Relaxed structures: CoCu3

Films of CoCu3 with (010) faces were cut to different thicknesses. Each has the bulk's composition, and bare surfaces. Indices refer to the conventional cell of the ordered crystal (C2/m). On the cubic axes of the simpler crystal in which Co and Cu aren't told apart, (010) is of the type {110}. The in-plane lattice was held at the bulk's, and all atoms relaxed.

CoCu3 (C2/m), spin-polarized, relaxed in r2SCAN:
{"group": "C2/m", "cell": {"a": 8.454, "b": 2.485, "c": 4.415, "beta": 99.72}, "sites": [["Co", "2c", 0, 0, 0.5], ["Cu", "2b", 0, 0.5, 0], ["Cu", "4i", 0.2498, 0.5, 0.749]]}

The (010) surface of CoCu3 (C2/m), 3.7 Å film, spin-polarized, relaxed in r2SCAN:
12
Lattice="4.4153 -0.031 0 -1.3683 8.342 0 0 0 15.4556" pbc="T T F"
Cu 0 0 6.52
Cu 2.988 2.063 6.531
Cu 0.059 6.248 6.531
Co 1.523 4.156 6.604
Co 2.208 -0.015 7.728
Cu 0.774 2.052 7.728
Cu -0.684 4.171 7.728
Cu 2.273 6.259 7.728
Cu 0 0 8.935
Cu 2.988 2.063 8.924
Co 1.523 4.156 8.852
Cu 0.059 6.248 8.924

The (010) surface of CoCu3 (C2/m), 3.7 Å film, spin-polarized, relaxed in PBEsol:
12
Lattice="4.3927 0.0022 0 -1.2996 8.2159 0 0 0 15.4556" pbc="T T F"
Cu 0 0 6.527
Cu 2.934 2.044 6.539
Cu 0.16 6.174 6.539
Co 1.547 4.109 6.674
Co 2.196 0.001 7.728
Cu 0.744 2.013 7.728
Cu -0.65 4.108 7.728
Cu 2.349 6.205 7.728
Co 1.547 4.109 8.782
Cu 0 0 8.928
Cu 2.934 2.044 8.917
Cu 0.16 6.174 8.917

The (010) surface of CoCu3 (C2/m), 4.9 Å film, spin-polarized, relaxed in r2SCAN:
16
Lattice="4.4153 -0.031 0 -1.3683 8.342 0 0 0 16.6835" pbc="T T F"
Cu 0 0 6.527
Cu 2.976 2.045 6.565
Co 1.523 4.156 6.643
Cu 0.071 6.266 6.565
Cu 0.759 2.051 7.638
Cu 2.288 6.261 7.638
Co 2.208 -0.015 7.693
Cu -0.684 4.171 7.661
Cu 0 0 9.023
Cu 2.972 2.09 9.045
Co 1.523 4.156 8.99
Cu 0.075 6.222 9.045
Co 2.208 -0.015 10.041
Cu 0.755 2.095 10.119
Cu 2.292 6.216 10.119
Cu -0.684 4.171 10.156

The (010) surface of CoCu3 (C2/m), 4.9 Å film, spin-polarized, relaxed in PBEsol:
16
Lattice="4.3927 0.0022 0 -1.2996 8.2159 0 0 0 16.6835" pbc="T T F"
Cu 0 0 6.561
Cu 2.942 2.024 6.577
Cu 0.151 6.194 6.577
Co 1.547 4.109 6.719
Cu 0.759 2.024 7.641
Cu -0.65 4.108 7.64
Cu 2.335 6.194 7.641
Co 2.196 0.001 7.749
Co 1.547 4.109 8.935
Cu 0 0 9.043
Cu 2.984 2.086 9.042
Cu 0.109 6.132 9.042
Co 2.196 0.001 9.964
Cu 0.801 2.086 10.107
Cu -0.65 4.108 10.122
Cu 2.292 6.132 10.107

The (010) surface of CoCu3 (C2/m), 6.1 Å film, spin-polarized, relaxed in r2SCAN:
20
Lattice="4.4153 -0.031 0 -1.3683 8.342 0 0 0 17.9113" pbc="T T F"
Cu 0 0 6.512
Cu 2.98 2.042 6.524
Cu 0.067 6.269 6.524
Co 1.523 4.156 6.644
Co 2.208 -0.015 7.669
Cu 0.766 2.057 7.662
Cu -0.684 4.171 7.665
Cu 2.281 6.254 7.662
Cu 0 0 8.956
Cu 2.971 2.069 8.956
Co 1.523 4.156 8.956
Cu 0.076 6.242 8.956
Co 2.208 -0.015 10.242
Cu 0.766 2.057 10.25
Cu -0.684 4.171 10.247
Cu 2.281 6.254 10.25
Co 1.523 4.156 11.267
Cu 0 0 11.399
Cu 2.98 2.042 11.388
Cu 0.067 6.269 11.388

The (010) surface of CoCu3 (C2/m), 6.1 Å film, spin-polarized, relaxed in PBEsol:
20
Lattice="4.3927 0.0022 0 -1.2996 8.2159 0 0 0 17.9113" pbc="T T F"
Cu 0 0 6.54
Cu 2.931 2.024 6.543
Cu 0.162 6.194 6.543
Co 1.547 4.109 6.714
Cu 0.75 2.033 7.666
Cu -0.65 4.108 7.673
Cu 2.343 6.185 7.666
Co 2.196 0.001 7.755
Cu 0 0 8.956
Cu 2.943 2.067 8.956
Co 1.547 4.109 8.956
Cu 0.15 6.152 8.956
Co 2.196 0.001 10.157
Cu 0.75 2.033 10.246
Cu -0.65 4.108 10.239
Cu 2.343 6.185 10.246
Co 1.547 4.109 11.197
Cu 0 0 11.371
Cu 2.931 2.024 11.368
Cu 0.162 6.194 11.368

The (010) surface of CoCu3 (C2/m), 7.4 Å film, spin-polarized, relaxed in r2SCAN:
24
Lattice="4.4153 -0.031 0 -1.3683 8.342 0 0 0 19.1391" pbc="T T F"
Cu 0 0 6.509
Cu 2.977 2.042 6.524
Cu 0.07 6.27 6.524
Co 1.523 4.156 6.611
Cu 0.764 2.058 7.636
Cu -0.684 4.171 7.648
Cu 2.283 6.253 7.636
Co 2.208 -0.015 7.673
Co 1.523 4.156 8.931
Cu 0 0 8.955
Cu 2.967 2.071 8.968
Cu 0.08 6.24 8.968
Co 2.208 -0.015 10.209
Cu 0.764 2.069 10.171
Cu -0.684 4.171 10.184
Cu 2.283 6.242 10.171
Cu 0 0 11.491
Cu 2.968 2.082 11.503
Co 1.523 4.156 11.466
Cu 0.079 6.229 11.503
Co 2.208 -0.015 12.529
Cu 0.754 2.099 12.615
Cu -0.684 4.171 12.63
Cu 2.293 6.213 12.615

The (010) surface of CoCu3 (C2/m), 7.4 Å film, spin-polarized, relaxed in PBEsol:
24
Lattice="4.3927 0.0022 0 -1.2996 8.2159 0 0 0 19.1391" pbc="T T F"
Cu 0 0 6.566
Cu 2.932 2.017 6.563
Cu 0.161 6.201 6.563
Co 1.547 4.109 6.715
Cu 0.754 2.032 7.657
Cu -0.65 4.108 7.658
Cu 2.339 6.187 7.657
Co 2.196 0.001 7.788
Co 1.547 4.109 8.95
Cu 0 0 8.99
Cu 2.957 2.058 8.98
Cu 0.136 6.16 8.98
Cu -0.65 4.108 10.149
Co 2.196 0.001 10.189
Cu 0.786 2.052 10.159
Cu 2.307 6.166 10.159
Co 1.547 4.109 11.351
Cu 0 0 11.481
Cu 2.989 2.079 11.482
Cu 0.104 6.139 11.482
Co 2.196 0.001 12.424
Cu 0.811 2.093 12.576
Cu -0.65 4.108 12.573
Cu 2.282 6.125 12.576
